Relaxed structures: CdZnSSe

In CdZnSSe, every Zn atom was replaced by Be or Mg. Each began in the structure of CdZnSSe, and the atoms and the lattice relaxed within its symmetry.

CdZnSSe (P-4m2), relaxed in AM05 (SIESTA):
{"group": "P-4m2", "cell": {"a": 4.073, "c": 11.662}, "sites": [["Cd", "2e", 0, 0, 0.2362], ["S", "2g", 0, 0.5, 0.1067], ["Se", "2g", 0, 0.5, 0.6207], ["Zn", "1b", 0.5, 0.5, 0], ["Zn", "1c", 0.5, 0.5, 0.5]]}

CdBeSSe (P-4m2), relaxed in PBEsol (our DFT code):
{"group": "P-4m2", "cell": {"a": 3.788, "c": 11.355}, "sites": [["Be", "1b", 0.5, 0.5, 0], ["Be", "1c", 0.5, 0.5, 0.5], ["Cd", "2e", 0, 0, 0.2374], ["S", "2g", 0, 0.5, 0.0939], ["Se", "2g", 0, 0.5, 0.6063]]}

CdMgSSe (P-4m2), relaxed in PBEsol (our DFT code):
{"group": "P-4m2", "cell": {"a": 4.169, "c": 11.632}, "sites": [["Cd", "2e", 0, 0, 0.2356], ["Mg", "1b", 0.5, 0.5, 0], ["Mg", "1c", 0.5, 0.5, 0.5], ["S", "2g", 0, 0.5, 0.1122], ["Se", "2g", 0, 0.5, 0.6277]]}

CdMgSSe (P-4m2), relaxed in AM05 (SIESTA):
{"group": "P-4m2", "cell": {"a": 4.215, "c": 11.745}, "sites": [["Cd", "2e", 0, 0, 0.2354], ["Mg", "1b", 0.5, 0.5, 0], ["Mg", "1c", 0.5, 0.5, 0.5], ["S", "2g", 0, 0.5, 0.1124], ["Se", "2g", 0, 0.5, 0.6278]]}
